Relaxed structures: Co5Se8

Films of Co5Se8 with (001) faces were cut to different thicknesses. Each has the bulk's composition, and bare surfaces. The in-plane lattice was held at the bulk's, and all atoms relaxed.

Co5Se8 (F-43m), relaxed in PBEsol:
{"group": "F-43m", "cell": {"a": 9.662}, "sites": [["Co", "4a", 0, 0, 0], ["Co", "16e", 0.1212, 0.1212, 0.3788], ["Se", "16e", 0.1175, 0.1175, 0.6175], ["Se", "16e", 0.1325, 0.1325, 0.1325]]}

Co5Se8 (F-43m), relaxed in r2SCAN+rVV10:
{"group": "F-43m", "cell": {"a": 9.752}, "sites": [["Co", "4a", 0, 0, 0], ["Co", "16e", 0.1216, 0.1216, 0.3784], ["Se", "16e", 0.1162, 0.1162, 0.6162], ["Se", "16e", 0.1321, 0.1321, 0.1321]]}

The (001) surface of Co5Se8 (F-43m), 4.8 Å film, relaxed in r2SCAN:
13
Lattice="6.9365 0 0 0 6.9365 0 0 0 15.5602" pbc="T T F"
Se 0 1.427 6.241
Se 0 5.509 6.241
Se 3.468 1.464 6.822
Se 3.468 5.473 6.822
Co 1.663 0 7.115
Co 5.274 0 7.115
Co 3.468 3.468 7.78
Co 0 1.663 8.445
Co 0 5.274 8.445
Se 1.464 3.468 8.738
Se 5.473 3.468 8.738
Se 1.427 0 9.319
Se 5.509 0 9.319

The (001) surface of Co5Se8 (F-43m), 4.8 Å film, relaxed in PBEsol:
13
Lattice="6.8318 0 0 0 6.8318 0 0 0 15.5602" pbc="T T F"
Se 0 1.438 6.239
Se 0 5.393 6.239
Se 3.416 1.436 6.831
Se 3.416 5.396 6.831
Co 1.616 0 7.116
Co 5.216 0 7.116
Co 3.416 3.416 7.78
Co 0 1.616 8.444
Co 0 5.216 8.444
Se 1.436 3.416 8.729
Se 5.396 3.416 8.729
Se 1.438 0 9.321
Se 5.393 0 9.321

The (001) surface of Co5Se8 (F-43m), 4.8 Å film, relaxed in r2SCAN+rVV10:
13
Lattice="6.8961 0 0 0 6.8961 0 0 0 15.5602" pbc="T T F"
Se 0 1.438 6.244
Se 0 5.458 6.244
Se 3.448 1.458 6.813
Se 3.448 5.438 6.813
Co 1.648 0 7.112
Co 5.248 0 7.112
Co 3.448 3.448 7.78
Co 0 1.648 8.448
Co 0 5.248 8.448
Se 1.458 3.448 8.747
Se 5.438 3.448 8.747
Se 1.438 0 9.316
Se 5.458 0 9.316

The (001) surface of Co5Se8 (F-43m), 9.7 Å film, relaxed in r2SCAN:
26
Lattice="6.9365 0 0 0 6.9365 0 0 0 20.391" pbc="T T F"
Se 0 1.54 6.595
Se 3.468 1.562 6.605
Se 0 5.396 6.595
Se 3.468 5.375 6.605
Co 1.74 0 6.817
Co 5.196 0 6.817
Co 3.468 3.468 7.732
Se 1.607 0 9.03
Se 5.329 0 9.03
Co 0 1.651 8.973
Se 1.612 3.468 9.028
Se 5.324 3.468 9.028
Co 0 5.285 8.973
Se 0 1.856 11.364
Se 3.468 1.861 11.361
Co 1.817 3.468 11.418
Co 5.12 3.468 11.418
Se 0 5.08 11.364
Se 3.468 5.076 11.361
Co 0 0 12.659
Co 3.468 1.728 13.574
Co 3.468 5.208 13.574
Se 1.907 0 13.786
Se 5.03 0 13.786
Se 1.928 3.468 13.796
Se 5.009 3.468 13.796

The (001) surface of Co5Se8 (F-43m), 9.7 Å film, relaxed in PBEsol:
26
Lattice="6.8318 0 0 0 6.8318 0 0 0 20.391" pbc="T T F"
Se 0 1.531 6.617
Se 0 5.301 6.617
Se 3.416 1.51 6.71
Se 3.416 5.322 6.71
Co 1.696 0 6.991
Co 5.136 0 6.991
Co 3.416 3.416 7.793
Co 0 1.582 8.971
Se 1.56 3.416 9.031
Se 5.271 3.416 9.031
Co 0 5.25 8.971
Se 1.642 0 9.194
Se 5.19 0 9.194
Se 3.416 1.774 11.197
Se 3.416 5.058 11.197
Se 0 1.855 11.36
Co 1.834 3.416 11.42
Co 4.998 3.416 11.42
Se 0 4.976 11.36
Co 0 0 12.598
Co 3.416 1.72 13.4
Co 3.416 5.112 13.4
Se 1.906 0 13.681
Se 4.926 0 13.681
Se 1.885 3.416 13.774
Se 4.946 3.416 13.774

The (001) surface of Co5Se8 (F-43m), 9.7 Å film, relaxed in r2SCAN+rVV10:
26
Lattice="6.8961 0 0 0 6.8961 0 0 0 20.391" pbc="T T F"
Se 0 1.548 6.604
Se 3.448 1.554 6.606
Se 0 5.348 6.604
Se 3.448 5.342 6.606
Co 1.726 0 6.83
Co 5.17 0 6.83
Co 3.448 3.448 7.739
Se 1.616 0 9.043
Se 5.28 0 9.043
Co 0 1.639 8.977
Se 1.604 3.448 9.032
Se 5.292 3.448 9.032
Co 0 5.257 8.977
Se 3.448 1.832 11.348
Se 3.448 5.064 11.348
Se 0 1.844 11.359
Co 1.809 3.448 11.414
Co 5.087 3.448 11.414
Se 0 5.052 11.359
Co 0 0 12.653
Co 3.448 1.722 13.561
Co 3.448 5.174 13.561
Se 1.894 0 13.785
Se 5.002 0 13.785
Se 1.9 3.448 13.787
Se 4.996 3.448 13.787

The (001) surface of Co5Se8 (F-43m), 14.5 Å film, relaxed in r2SCAN:
39
Lattice="6.9365 0 0 0 6.9365 0 0 0 25.2219" pbc="T T F"
Se 0 1.542 6.539
Se 0 5.394 6.539
Se 3.468 1.558 6.589
Se 3.468 5.378 6.589
Co 1.736 0 6.789
Co 5.201 0 6.789
Co 3.468 3.468 7.72
Co 0 1.644 8.913
Co 0 5.292 8.913
Se 1.618 0 8.998
Se 5.319 0 8.998
Se 1.604 3.468 8.974
Se 5.332 3.468 8.974
Se 0 1.827 11.296
Se 0 5.109 11.296
Co 1.772 3.468 11.403
Co 5.164 3.468 11.403
Se 3.468 1.883 11.491
Se 3.468 5.054 11.491
Co 0 0 12.611
Se 1.883 3.468 13.731
Se 5.054 3.468 13.731
Co 3.468 1.772 13.819
Co 3.468 5.164 13.819
Se 1.827 0 13.926
Se 5.109 0 13.926
Se 0 1.618 16.224
Se 3.468 1.604 16.248
Se 0 5.319 16.224
Se 3.468 5.332 16.248
Co 1.644 0 16.309
Co 5.292 0 16.309
Co 3.468 3.468 17.502
Co 0 1.736 18.433
Co 0 5.201 18.433
Se 1.558 3.468 18.633
Se 5.378 3.468 18.633
Se 1.542 0 18.683
Se 5.394 0 18.683

The (001) surface of Co5Se8 (F-43m), 14.5 Å film, relaxed in PBEsol:
39
Lattice="6.8318 0 0 0 6.8318 0 0 0 25.2219" pbc="T T F"
Se 0 1.54 6.593
Se 0 5.292 6.593
Se 3.416 1.503 6.748
Se 3.416 5.329 6.748
Co 1.682 0 6.988
Co 5.15 0 6.988
Co 3.416 3.416 7.822
Co 0 1.562 8.947
Co 0 5.27 8.947
Se 1.553 3.416 9.024
Se 5.279 3.416 9.024
Se 1.658 0 9.191
Se 5.173 0 9.191
Se 0 1.808 11.317
Se 0 5.024 11.317
Co 1.737 3.416 11.416
Co 5.095 3.416 11.416
Se 3.416 1.832 11.495
Se 3.416 5 11.495
Co 0 0 12.611
Se 1.832 3.416 13.727
Se 5 3.416 13.727
Co 3.416 1.737 13.806
Co 3.416 5.095 13.806
Se 1.808 0 13.904
Se 5.024 0 13.904
Se 0 1.658 16.031
Se 0 5.173 16.031
Se 3.416 1.553 16.198
Se 3.416 5.279 16.198
Co 1.562 0 16.275
Co 5.27 0 16.275
Co 3.416 3.416 17.4
Co 0 1.682 18.234
Co 0 5.15 18.234
Se 1.503 3.416 18.474
Se 5.329 3.416 18.474
Se 1.54 0 18.629
Se 5.292 0 18.629

The (001) surface of Co5Se8 (F-43m), 14.5 Å film, relaxed in r2SCAN+rVV10:
39
Lattice="6.8961 0 0 0 6.8961 0 0 0 25.2219" pbc="T T F"
Se 0 1.548 6.557
Se 3.448 1.549 6.608
Se 0 5.348 6.557
Se 3.448 5.347 6.608
Co 1.722 0 6.818
Co 5.174 0 6.818
Co 3.448 3.448 7.74
Co 0 1.629 8.927
Co 0 5.267 8.927
Se 1.627 0 9.029
Se 5.269 0 9.029
Se 1.595 3.448 8.991
Se 5.301 3.448 8.991
Se 0 1.815 11.304
Se 0 5.081 11.304
Co 1.762 3.448 11.407
Co 5.134 3.448 11.407
Se 3.448 1.854 11.489
Se 3.448 5.042 11.489
Co 0 0 12.611
Se 1.854 3.448 13.733
Se 5.042 3.448 13.733
Co 3.448 1.762 13.815
Co 3.448 5.134 13.815
Se 1.815 0 13.918
Se 5.081 0 13.918
Se 0 1.627 16.193
Se 3.448 1.595 16.231
Se 0 5.269 16.193
Se 3.448 5.301 16.231
Co 1.629 0 16.295
Co 5.267 0 16.295
Co 3.448 3.448 17.482
Co 0 1.722 18.404
Co 0 5.174 18.404
Se 1.549 3.448 18.613
Se 5.347 3.448 18.613
Se 1.548 0 18.665
Se 5.348 0 18.665
